Computed properties of Ba2SrTl3S3Cl3 (Cm)

This crystal was derived from SrTlSCl (R3m) by replacing 66.7% of the Sr by Ba in an ordered pattern.

How was it computed?
r2SCAN+rVV10: meta-GGA DFT (our DFT code), gave the structure
HSE06: hybrid DFT (VASP), at the r2SCAN+rVV10 geometry
rVV10: plane-wave DFT (our DFT code), relaxed for itself

Computing times, on virtual CPUs of a shared AMD EPYC server
Method | k-points | One run
r2SCAN+rVV10 (our DFT code) | 4×4×4 | 66 s on 2 CPUs
rVV10 (our DFT code) | 4×4×4 | 63 s on 1 CPU
HSE06 (VASP) | 3×3×2 | not given
sX-LDA (VASP) | 2×2×2 | not given
One run is the wall time to compute the 12-atom cell from scratch, at fixed geometry with those k-points, plus any analysis of its bands, orbitals and charges, which differs between methods. Semilocal runs correct the energies, forces and stresses of sX-LDA (VASP) for a coarse k-mesh, and a single run's time leaves them out.

Spin-orbit coupling is left out of the properties listed below, though the crystal holds Tl. The formation energy's elemental references include the S8 molecule.

Where are the atoms?
data_Ba2SrTl3S3Cl3
_symmetry_space_group_name_H-M 'Cm'
_symmetry_Int_Tables_number 8
_cell_length_a 7.632
_cell_length_b 13.207
_cell_length_c 8.084
_cell_angle_alpha 90
_cell_angle_beta 108.38
_cell_angle_gamma 90
loop_
_atom_site_label
_atom_site_fract_x
_atom_site_fract_y
_atom_site_fract_z
S1 0.268 0.3341 0.7918
S2 0.256 0 0.7921
Cl1 0.4796 0 0.3573
Cl2 0.4392 0.3473 0.3582
Ba1 0.3554 0.1663 0.5651
Sr1 0.8626 0 0.5909
Tl1 0.172 0.1677 0.0133
Tl2 0.6708 0 0.0183

What does the calculation predict?
Property | r2SCAN+rVV10 | HSE06 | rVV10
Band gap (eV) | 2.99 | 3.43 | 2.44
Formation energy (eV/atom) | −1.860 | n/a | −1.746
Volume per atom (Å³) | 32.22 | n/a | 32.77
Bulk modulus (GPa) | n/a | n/a | 25
Harmonic-mean electron mass (m_e) | 0.369 | n/a | 0.335

In r2SCAN+rVV10 the gap is direct in this ordered cell; the valence edge is mainly S p; the conduction edge is mainly Tl p.

What is known of its stability?
At 0 K, r2SCAN+rVV10 finds no imaginary vibration at the zone centre.